Ta3NbN4 (Cmm2)

The starting structure is that of TaN (P-6m2), with 1/4 of the Ta replaced by Nb in one ordered arrangement.

Method
The DFT code relaxed the cell in PBE, with the DFT code's soft PAW datasets, plane waves to 420 eV, Gaussian smearing of 0.02 eV. A copy was also relaxed with the machine-learned potential PET-MAD-S 1.6+D3(BJ).

Computing times, on virtual CPUs of a shared Intel Xeon (Granite Rapids) server
Method | k-points | One run
PBE | 6×6×5 | 45 s on 1 CPU
r2SCAN+SOC | 6×6×5 | 6.6 min on 1 CPU
PET-MAD-S 1.6+D3(BJ) | n/a | under 1 s on 1 CPU
One run is the wall time to compute the 8-atom cell from scratch, at fixed geometry with those k-points, plus any analysis of its bands, orbitals and charges, which differs between methods.

Properties
Method | Formation energy (eV/atom) | Bulk modulus (GPa)
PBE | −1.133 | 331
PET-MAD-S 1.6+D3(BJ) | −1.420 | 276

Stability
At 0 K, PBE finds no imaginary vibration at the zone centre.

Structure
The crystal is orthorhombic (Cmm2). Its primitive cell in JSON:
{"lattice_angstrom": [[2.8944, 2.9507, 0.0], [2.8944, -2.9507, 0.0], [0.0, 0.0, -5.1184]], "species": ["N", "N", "N", "N", "Nb", "Ta", "Ta", "Ta"], "fractional": [[0.2487, 0.2487, 0.8352], [0.7513, 0.7513, 0.8352], [0.0, 0.5, 0.3314], [0.5, 0.0, 0.3314], [0.5, 0.5, 0.5001], [0.2501, 0.7499, 0.0005], [0.7499, 0.2501, 0.0005], [0.0, 0.0, 0.4989]]}

Ta has 6 N at 2.23 to 2.24 Å; Nb has 6 N at 2.24 to 2.25 Å.